As2S2O (C2)

As2S2O was built from As2O3 (P1) by replacing 66.7% of the O by S in an ordered pattern.

How was it computed?
The geometry is from rev-vdW-DF2 (VASP, 520 eV cutoff) under symmetry constraints. Single-point runs followed with the hybrid HSE06+D3(BJ) (VASP). Values from r2SCAN+D3(BJ) (GPAW) follow a separate relaxation.

Computing times, on virtual CPUs of a shared Intel Xeon server
Method | k-points | One run
rev-vdW-DF2 (VASP) | 7×7×6 | not given
r2SCAN+D3(BJ) (GPAW) | 7×7×6 | 3.2 min on 8 CPUs
TASK (VASP) | 7×7×6 | not given
HSE06+D3(BJ) (VASP) | 4×4×3 | not given
One run is the wall time to compute the 5-atom cell from scratch, at fixed geometry with those k-points, plus any analysis of its bands, orbitals and charges, which differs between methods.

The cell's proportions changed by 40% as it relaxed. A machine-learned potential finds that this structure, once disturbed, distorts and gains at least 12 meV per atom. Relaxed with rev-vdW-DF2 (Quantum ESPRESSO) in place of rev-vdW-DF2 (VASP), this cell has proportions that differ by 5%, so its geometry is uncertain. The formation energy's elemental references include the S8 molecule.

Where are the atoms?
The crystal is monoclinic (C2). Its primitive cell in extended XYZ format, in Å:
5
Lattice="4.4349 0.0038 -0.0686 2.2036 4.9441 -0.6563 0.0763 2.2578 5.0585" pbc="T T T"
O 5.71 3.274 0.379
S 2.983 5.567 1.484
S 3.03 3.234 4.417
As 2.338 4.488 -0.485
As 2.368 2.053 1.346

As has 1 O at 1.87 and 2 S at 2.28 to 2.34 Å.

What is known of its stability?
At 0 K, rev-vdW-DF2 finds almost no stiffness against one strain.

What does the calculation predict?
Property | rev-vdW-DF2 | HSE06+D3(BJ) | r2SCAN+D3(BJ)
Band gap (eV) | 1.34 | 2.14 | 2.02
Formation energy (eV/atom) | −0.483 | n/a | −0.471
Volume per atom (Å³) | 23.43 | n/a | 25.01
Harmonic-mean electron mass (m_e) | 0.400 | n/a | 0.496
Harmonic-mean hole mass (m_e) | n/a | n/a | 1.08

In rev-vdW-DF2 the gap is indirect; the conduction edge is mainly As p. In Quantum ESPRESSO, rev-vdW-DF2 gives a band gap of 1.51 eV, a volume per atom of 24.32 Å³ and a harmonic-mean electron mass of 0.433 m_e.